Relaxed structures: Cd2ZnS3

In Cd2ZnS3, every Cd atom was replaced by Mg, Sn, Hg or Pb. Each began in the structure of Cd2ZnS3, and the atoms and the lattice relaxed within its symmetry.

Mg2ZnS3 (P3m1), relaxed in PBE (VASP):
{"group": "P3m1", "cell": {"a": 3.965, "c": 9.731}, "sites": [["Mg", "1b", "1/3", "2/3", 0.0038], ["Mg", "1c", "2/3", "1/3", 0.6625], ["S", "1a", 0, 0, 0.5764], ["S", "1b", "1/3", "2/3", 0.2573], ["S", "1c", "2/3", "1/3", 0.9157], ["Zn", "1a", 0, 0, 0.3342]]}

Hg2ZnS3 (P3m1), held on the lattice of Cd2ZnS3, relaxed in PBE (VASP):
{"group": "P3m1", "cell": {"a": 4.071, "c": 10.059}, "sites": [["Hg", "1b", "1/3", "2/3", 0.0136], ["Hg", "1c", "2/3", "1/3", 0.6614], ["S", "1a", 0, 0, 0.5631], ["S", "1b", "1/3", "2/3", 0.2671], ["S", "1c", "2/3", "1/3", 0.9132], ["Zn", "1a", 0, 0, 0.3317]]}
